Relaxed structures: NaScO2

In strained NaScO2, one Na atom in 7 was replaced by Mg or Cd. All runs used one cell of 28 atoms, in which the atoms and the lattice normal to the strained plane relaxed.

Mg substituting for Na in NaScO2 (R-3m), under +4.5% of biaxial strain in the (0001) plane, 1 in 7, relaxed in PBEsol (VASP):
{"group": "R-3", "cell": {"a": 8.711, "c": 15.494}, "sites": [["Mg", "3a", 0, 0, 0], ["Na", "18f", 0.0472, 0.2375, 0.6664], ["O", "6c", 0, 0, 0.2361], ["O", "18f", 0.0444, 0.2206, 0.9086], ["O", "18f", 0.0481, 0.2412, 0.4333], ["Sc", "3b", 0, 0, 0.5], ["Sc", "18f", 0.0515, 0.2369, 0.1659]]}

Cd substituting for Na in NaScO2 (R-3m), under +4.5% of biaxial strain in the (0001) plane, 1 in 7, spin-polarized, relaxed in PBEsol (VASP):
{"group": "R-3", "cell": {"a": 8.711, "c": 16.155}, "sites": [["Cd", "3a", 0, 0, 0], ["Na", "18f", 0.0473, 0.2375, 0.6671], ["O", "6c", 0, 0, 0.2306], ["O", "18f", 0.0478, 0.2373, 0.434], ["O", "18f", 0.049, 0.2454, 0.8978], ["Sc", "3b", 0, 0, 0.5], ["Sc", "18f", 0.0501, 0.2397, 0.1664]]}
